Relaxed structures: MoReS4

In MoReS4 at 2 GPa, every Mo atom was replaced by Ti or W. Each began in the structure of MoReS4, and the atoms and the lattice relaxed at 2 GPa within its symmetry.

TiReS4 (P-6m2), at 2 GPa, spin-polarized, relaxed in PBE+D3(BJ) (GPAW):
{"group": "P-6m2", "cell": {"a": 3.229, "c": 11.291}, "sites": [["Re", "1d", "1/3", "2/3", 0.5], ["S", "2h", "1/3", "2/3", 0.1342], ["S", "2i", "2/3", "1/3", 0.3679], ["Ti", "1e", "2/3", "1/3", 0]]}

WReS4 (P-6m2), at 2 GPa, relaxed in PBE+D3(BJ) (GPAW):
{"group": "P-6m2", "cell": {"a": 3.119, "c": 11.781}, "sites": [["Re", "1d", "1/3", "2/3", 0.5], ["S", "2h", "1/3", "2/3", 0.1347], ["S", "2i", "2/3", "1/3", 0.3662], ["W", "1e", "2/3", "1/3", 0]]}
